Hexagonal CaYPd4Zn2 from first principles

This crystal was built from CaYPd4In2 (P-6m2) by replacing In by Zn.

How was it computed?
Structure relaxed by r2SCAN in our DFT code. Relaxed separately: PBEsol (our DFT code) and the machine-learned potential MACE-MPA-0.

Computing times, on virtual CPUs of a shared AMD EPYC server
Method | k-points | One run
r2SCAN (our DFT code) | 9×9×4 | 72 s on 1 CPU
PBEsol (our DFT code) | 9×9×4 | 43 s on 1 CPU
SCAN (VASP) | 9×9×4 | not given
TM (VASP) | 9×9×4 | not given
HSE06 (our DFT code) | 7×7×3 | 61 s on 4 CPUs
MACE-MPA-0 | n/a | under 1 s on 1 CPU
One run is the wall time to compute the 8-atom cell from scratch, at fixed geometry with those k-points, plus any analysis of its bands, orbitals and charges, which differs between methods.

The resistivity is only the part that phonons cause in a perfect, ordered crystal, by the Boltzmann equation with harmonic phonons and no thermal expansion. In tests, half of 74 compounds measured 1.1 to 2 times r2SCAN's value, or 1.2 to 2.1 times PBEsol's, in part from their defects. A quarter measured more, carbides often several times as much, and a few about a third less than was computed. The mean over directions is the inverse of the mean conductivity, and is near a polycrystal's value.

Where are the atoms?
The crystal is hexagonal (P-6m2). Its primitive cell in POSCAR format:
CaYPd4Zn2
1.0
4.3647 0 0
-2.1823 3.7799 0
0 0 9.0826
Ca Y Pd Zn
1 1 4 2
Direct
0 0 0
0.3333 0.6667 0.5
0 0 0.3333
0 0 0.6667
0.3333 0.6667 0.1808
0.3333 0.6667 0.8192
0.6667 0.3333 0.2515
0.6667 0.3333 0.7485

What does the calculation predict?
Method | Formation energy (eV/atom) | Volume per atom (Å³) | Resistivity from phonons at 300 K (mean over directions), in μΩ cm | Bulk modulus (GPa)
r2SCAN | −0.742 | 18.73 | 12.1 | n/a
PBEsol | −0.690 | 18.27 | 12.1 | 89
MACE-MPA-0 | −0.722 | 19.44 | n/a | 66

It has no band gap in r2SCAN. It has none in HSE06 either.

What is known of its stability?
At 0 K, r2SCAN finds no imaginary vibration in a supercell of 144 atoms.